Tetragonal ScFeNiGe2 from first principles

This crystal was modelled from ScCoNiGe2 (I-4m2) by replacing Co by Fe.

How was it computed?
The geometry is from PBEsol (VASP, 500 eV cutoff) under symmetry constraints. Single-point runs followed with OFR2 (VASP). Values from the machine-learned potential SevenNet-0 follow a separate relaxation.

Computing times, on virtual CPUs of a shared Intel Xeon server
Method | k-points | One run
PBEsol (VASP) | 10×10×10 | 1.7 min on 1 CPU
OFR2 (VASP) | 10×10×10 | 5.1 min on 1 CPU
SevenNet-0 | n/a | under 1 s on 1 CPU
One run is the wall time to compute the 5-atom cell from scratch, at fixed geometry with those k-points, plus any analysis of its bands, orbitals and charges, which differs between methods.

The properties listed below are for a state with no moment on Fe or Ni. OFR2 is an orbital-free form of r2SCAN, made for metals, which takes the density's Laplacian in place of the kinetic energy density. The density of states is a broadened average over interpolated bands, and can be 20% or more from the value at the Fermi level itself.

Where are the atoms?
The crystal is tetragonal (I-4m2). Its primitive cell in extended XYZ format, in Å:
5
Lattice="0 -3.8042 0 -3.8042 0 0 1.9021 -1.9021 -5.017" pbc="T T T"
Sc 0 0 0
Fe 0 -1.902 -2.508
Ni -1.902 -3.804 -2.508
Ge -1.902 -1.902 -1.222
Ge 0 -3.804 -3.795

What is known of its stability?
At 0 K, SevenNet-0 finds no imaginary vibration in a supercell of 40 atoms.

What does the calculation predict?
Method | Formation energy (eV/atom) | Volume per atom (Å³) | Bulk modulus (GPa) | Density of states at E_F (states/eV per atom)
PBEsol | −0.544 | 14.52 | n/a | 0.65
SevenNet-0 | −0.538 | 15.10 | 127 | n/a
OFR2 | n/a | n/a | n/a | 0.56

It has no band gap in PBEsol, and the states at the Fermi level are mainly Fe d and Sc d.